Relaxed structures: Co7Ni5

A uniaxial stress strained Co7Ni5 along [001]. Positive strain is tensile. The atoms and the rest of the lattice relaxed, so that the only stress is the imposed one.

Co7Ni5 (Pmm2), +1% uniaxial strain along [001], spin-polarized, relaxed in PBEsol:
{"group": "Pmm2", "cell": {"a": 2.436, "b": 7.33, "c": 7.007}, "sites": [["Co", "1a", 0, 0, 0.4959], ["Co", "1a", 0, 0, 0.9995], ["Co", "1d", 0.5, 0.5, 0.7451], ["Co", "2g", 0, 0.3341, 0.4958], ["Co", "2h", 0.5, 0.1649, 0.2467], ["Ni", "1d", 0.5, 0.5, 0.2471], ["Ni", "2g", 0, 0.3328, 0.9963], ["Ni", "2h", 0.5, 0.1668, 0.7455]]}

Co7Ni5 (Pmm2), +1% uniaxial strain along [001], spin-polarized, relaxed in HISS (doubtful):
{"group": "Pmm2", "cell": {"a": 2.623, "b": 7.731, "c": 7.188}, "sites": [["Co", "1a", 0, 0, 0.5087], ["Co", "1a", 0, 0, 0.9976], ["Co", "1d", 0.5, 0.5, 0.7414], ["Co", "2g", 0, 0.3278, 0.4904], ["Co", "2h", 0.5, 0.1659, 0.247], ["Ni", "1d", 0.5, 0.5, 0.2399], ["Ni", "2g", 0, 0.3338, 0.9955], ["Ni", "2h", 0.5, 0.1726, 0.7513]]}

Co7Ni5 (Pmm2), +2% uniaxial strain along [001], spin-polarized, relaxed in PBEsol:
{"group": "Pmm2", "cell": {"a": 2.427, "b": 7.304, "c": 7.077}, "sites": [["Co", "1a", 0, 0, 0.496], ["Co", "1a", 0, 0, 0.9994], ["Co", "1d", 0.5, 0.5, 0.7452], ["Co", "2g", 0, 0.334, 0.4957], ["Co", "2h", 0.5, 0.1648, 0.2467], ["Ni", "1d", 0.5, 0.5, 0.2472], ["Ni", "2g", 0, 0.3327, 0.9963], ["Ni", "2h", 0.5, 0.1669, 0.7454]]}

Co7Ni5 (Pmm2), +2% uniaxial strain along [001], spin-polarized, relaxed in HISS (doubtful):
{"group": "Pmm2", "cell": {"a": 2.613, "b": 7.698, "c": 7.259}, "sites": [["Co", "1a", 0, 0, 0.508], ["Co", "1a", 0, 0, 0.9978], ["Co", "1d", 0.5, 0.5, 0.7418], ["Co", "2g", 0, 0.3285, 0.4907], ["Co", "2h", 0.5, 0.1657, 0.2471], ["Ni", "1d", 0.5, 0.5, 0.2401], ["Ni", "2g", 0, 0.3336, 0.9953], ["Ni", "2h", 0.5, 0.1721, 0.751]]}

Co7Ni5 (Pmm2), +3% uniaxial strain along [001], spin-polarized, relaxed in PBEsol:
{"group": "Pmm2", "cell": {"a": 2.419, "b": 7.278, "c": 7.146}, "sites": [["Co", "1a", 0, 0, 0.4961], ["Co", "1a", 0, 0, 0.9992], ["Co", "1d", 0.5, 0.5, 0.7452], ["Co", "2g", 0, 0.3339, 0.4956], ["Co", "2h", 0.5, 0.1648, 0.2467], ["Ni", "1d", 0.5, 0.5, 0.2473], ["Ni", "2g", 0, 0.3327, 0.9963], ["Ni", "2h", 0.5, 0.1671, 0.7454]]}

Co7Ni5 (Pmm2), +3% uniaxial strain along [001], spin-polarized, relaxed in HSE06 (doubtful):
{"group": "Pmm2", "cell": {"a": 2.585, "b": 7.653, "c": 7.219}, "sites": [["Co", "1a", 0, 0, 0.508], ["Co", "1a", 0, 0, 0.9964], ["Co", "1d", 0.5, 0.5, 0.7469], ["Co", "2g", 0, 0.3337, 0.491], ["Co", "2h", 0.5, 0.165, 0.2479], ["Ni", "1d", 0.5, 0.5, 0.2361], ["Ni", "2g", 0, 0.3319, 0.9958], ["Ni", "2h", 0.5, 0.1716, 0.7496]]}

Co7Ni5 (Pmm2), +3% uniaxial strain along [001], spin-polarized, relaxed in HISS (doubtful):
{"group": "Pmm2", "cell": {"a": 2.571, "b": 7.657, "c": 7.331}, "sites": [["Co", "1a", 0, 0, 0.5078], ["Co", "1a", 0, 0, 0.9991], ["Co", "1d", 0.5, 0.5, 0.747], ["Co", "2g", 0, 0.3359, 0.4916], ["Co", "2h", 0.5, 0.1663, 0.2469], ["Ni", "1d", 0.5, 0.5, 0.2375], ["Ni", "2g", 0, 0.332, 0.9946], ["Ni", "2h", 0.5, 0.1718, 0.7492]]}

Co7Ni5 (Pmm2), +3% uniaxial strain along [001], other dimensions held, spin-polarized, relaxed in PBEsol:
{"group": "Pmm2", "cell": {"a": 2.445, "b": 7.357, "c": 7.146}, "sites": [["Co", "1a", 0, 0, 0.496], ["Co", "1a", 0, 0, 0.9996], ["Co", "1d", 0.5, 0.5, 0.745], ["Co", "2g", 0, 0.334, 0.4957], ["Co", "2h", 0.5, 0.1648, 0.2467], ["Ni", "1d", 0.5, 0.5, 0.2473], ["Ni", "2g", 0, 0.3326, 0.9963], ["Ni", "2h", 0.5, 0.167, 0.7454]]}

Co7Ni5 (Pmm2), +3% uniaxial strain along [001], other dimensions held, spin-polarized, relaxed in HISS (doubtful):
{"group": "Pmm2", "cell": {"a": 2.595, "b": 7.749, "c": 7.331}, "sites": [["Co", "1a", 0, 0, 0.5077], ["Co", "1a", 0, 0, 0.9981], ["Co", "1d", 0.5, 0.5, 0.7424], ["Co", "2g", 0, 0.3291, 0.4908], ["Co", "2h", 0.5, 0.1656, 0.2471], ["Ni", "1d", 0.5, 0.5, 0.2393], ["Ni", "2g", 0, 0.3331, 0.9953], ["Ni", "2h", 0.5, 0.1717, 0.751]]}
